Relaxed structures: Ti2MoNi

Films of Ti2MoNi with (110) faces were cut to different thicknesses. Each has the bulk's composition, and bare surfaces. The in-plane lattice was held at the bulk's, and all atoms relaxed.

The (110) surface of Ti2MoNi (P4/mmm), 4.4 Å film, relaxed in r2SCAN:
8
Lattice="6.0188 0 0 0 4.4015 0 0 0 15.186" pbc="T T F"
Mo 0 0 6.551
Ti 1.478 2.201 6.556
Ti 4.541 2.201 6.556
Ni 3.009 0 6.786
Ni 3.009 2.201 8.4
Ti 1.478 0 8.63
Ti 4.541 0 8.63
Mo 0 2.201 8.635

The (110) surface of Ti2MoNi (P4/mmm), 4.4 Å film, relaxed in PBEsol:
8
Lattice="5.961 0 0 0 4.3718 0 0 0 15.186" pbc="T T F"
Ti 1.465 2.186 6.54
Ti 4.496 2.186 6.54
Mo 0 0 6.582
Ni 2.981 0 6.789
Ni 2.981 2.186 8.397
Ti 1.465 0 8.646
Ti 4.496 0 8.646
Mo 0 2.186 8.604

The (110) surface of Ti2MoNi (P4/mmm), 6.6 Å film, relaxed in r2SCAN:
12
Lattice="6.0188 0 0 0 4.4015 0 0 0 17.3719" pbc="T T F"
Mo 0 0 6.456
Ti 1.504 2.201 6.563
Ti 4.515 2.201 6.563
Ni 3.009 0 6.72
Ti 1.505 0 8.686
Ti 4.514 0 8.686
Mo 0 2.201 8.686
Ni 3.009 2.201 8.686
Ni 3.009 0 10.651
Ti 1.504 2.201 10.809
Ti 4.515 2.201 10.809
Mo 0 0 10.916

The (110) surface of Ti2MoNi (P4/mmm), 6.6 Å film, relaxed in PBEsol:
12
Lattice="5.961 0 0 0 4.3718 0 0 0 17.3719" pbc="T T F"
Mo 0 0 6.488
Ti 1.488 2.186 6.567
Ti 4.473 2.186 6.567
Ni 2.981 0 6.722
Ti 1.494 0 8.686
Ti 4.467 0 8.686
Mo 0 2.186 8.686
Ni 2.981 2.186 8.686
Ni 2.981 0 10.65
Ti 1.488 2.186 10.805
Ti 4.473 2.186 10.805
Mo 0 0 10.884

The (110) surface of Ti2MoNi (P4/mmm), 8.7 Å film, relaxed in r2SCAN:
16
Lattice="6.0188 0 0 0 4.4015 0 0 0 19.5579" pbc="T T F"
Mo 0 0 6.468
Ti 1.502 2.201 6.564
Ti 4.517 2.201 6.564
Ni 3.009 0 6.72
Ti 1.519 0 8.672
Ti 4.5 0 8.672
Mo 0 2.201 8.667
Ni 3.009 2.201 8.651
Mo 0 0 10.89
Ni 3.009 0 10.907
Ti 1.519 2.201 10.886
Ti 4.5 2.201 10.886
Ni 3.009 2.201 12.837
Ti 1.502 0 12.994
Ti 4.517 0 12.994
Mo 0 2.201 13.09

The (110) surface of Ti2MoNi (P4/mmm), 8.7 Å film, relaxed in PBEsol:
16
Lattice="5.961 0 0 0 4.3718 0 0 0 19.5579" pbc="T T F"
Mo 0 0 6.513
Ti 1.488 2.186 6.573
Ti 4.473 2.186 6.573
Ni 2.981 0 6.724
Ti 1.506 0 8.681
Ti 4.455 0 8.681
Mo 0 2.186 8.675
Ni 2.981 2.186 8.657
Mo 0 0 10.883
Ni 2.981 0 10.901
Ti 1.506 2.186 10.877
Ti 4.455 2.186 10.877
Ni 2.981 2.186 12.834
Ti 1.488 0 12.985
Ti 4.473 0 12.985
Mo 0 2.186 13.045
